Sc2AgAuSn2S8 (Imm2)

Sc2AgAuSn2S8 was built from ScAgSnS4 (Imma) by replacing 50% of the Ag by Au in an ordered pattern.

The geometry is from PBEsol (our DFT code, 420 eV cutoff) under symmetry constraints. Values from the hybrid HSE06 (our DFT code) and the machine-learned potential MACE-MPA-0+D3(BJ) follow a separate relaxation.

Computing times, on virtual CPUs of a shared AMD EPYC server
Method | k-points | One run
PBEsol (our DFT code) | 5×5×5 | 89 s on 1 CPU
r2SCAN (our DFT code) | 5×5×5 | 77 s on 1 CPU
HSE06 (our DFT code) | 2×2×2 | 73 s on 1 CPU
TPSSh (VASP) | 2×2×2 | not given
MACE-MPA-0+D3(BJ) | n/a | under 1 s on 1 CPU
One run is the wall time to compute the 14-atom cell from scratch, at fixed geometry with those k-points, plus any analysis of its bands, orbitals and charges, which differs between methods. Semilocal runs correct the energies, forces and stresses of HSE06 (our DFT code) and TPSSh (VASP) for a coarse k-mesh, and a single run's time leaves them out.

The formation energy's elemental references include the S8 molecule. The HSE06 k-mesh is coarse, which can put its gap about 0.1 eV off.

The crystal is orthorhombic (Imm2). Its primitive cell in extended XYZ format, in Å:
14
Lattice="-3.7298 3.7877 5.3316 3.7298 -3.7877 5.3316 3.7298 3.7877 -5.3316" pbc="T T T"
S 0 3.937 2.563
S 3.73 -0.138 2.764
S 3.73 3.639 -2.768
S 0 0.138 8.095
S 1.763 5.682 0.067
S 1.955 -1.894 5.27
S 1.966 1.894 5.399
S 1.775 1.894 -0.061
Sc 1.855 5.682 2.657
Sc -1.855 5.682 2.657
Au 3.73 1.894 1.442
Ag 0 1.894 3.892
Sn 0 3.791 0.005
Sn 3.73 3.784 -5.326

Sc has 6 S at 2.55 to 2.61 Å; Ag has 4 S at 2.44 to 2.48 Å; Sn has 6 S at 2.56 to 2.60 Å.

Property | PBEsol | HSE06 | MACE-MPA-0+D3(BJ)
Band gap (eV) | 0.00 | 0.85 | n/a
Formation energy (eV/atom) | −0.893 | −0.976 | −0.973
Volume per atom (Å³) | 21.52 | 22.09 | 21.63
Bulk modulus (GPa) | 78 | n/a | 85
Harmonic-mean electron mass (m_e) | n/a | 0.223 | n/a
Shear modulus (GPa) | 23 | n/a | 20

It has no band gap in PBEsol.

At 0 K, PBEsol finds no imaginary vibration at the zone centre, though r2SCAN in our DFT code finds a vibration that is very soft or unstable.